Relaxed structures: TiReFeCo

The amount of Hf in TiReFeCo was varied, by putting it in place of one Ti atom in cells of 32 and 16 atoms. In each cell the atoms and the lattice relaxed.

Hf substituting for Ti in TiReFeCo (P4mm), 12.5% Hf, spin-polarized, relaxed in LDA (VASP):
{"group": "I4mm", "cell": {"a": 8.393, "c": 11.258}, "sites": [["Co", "2a", 0, 0, 0.1235], ["Co", "2a", 0, 0, 0.6226], ["Co", "4b", 0, 0.5, 0.1242], ["Co", "8c", 0.2483, 0.2483, 0.1221], ["Fe", "8d", 0, 0.2513, 0.5012], ["Fe", "8d", 0, 0.2649, 0.0028], ["Hf", "2a", 0, 0, 0.8933], ["Re", "8d", 0, 0.2476, 0.2381], ["Re", "8d", 0, 0.2522, 0.7355], ["Ti", "2a", 0, 0, 0.3916], ["Ti", "4b", 0, 0.5, 0.3847], ["Ti", "8c", 0.2488, 0.2488, 0.3882]]}

Hf substituting for Ti in TiReFeCo (P4mm), 25% Hf, spin-polarized, relaxed in LDA (VASP):
{"group": "I4mm", "cell": {"a": 6.008, "c": 11.077}, "sites": [["Co", "2a", 0, 0, 0.1287], ["Co", "2a", 0, 0, 0.6155], ["Co", "4b", 0, 0.5, 0.1269], ["Fe", "8c", 0.2255, 0.2255, 0.746], ["Hf", "2a", 0, 0, 0.3548], ["Re", "8c", 0.2467, 0.2467, 0.0169], ["Ti", "2a", 0, 0, 0.8709], ["Ti", "4b", 0, 0.5, 0.3624]]}
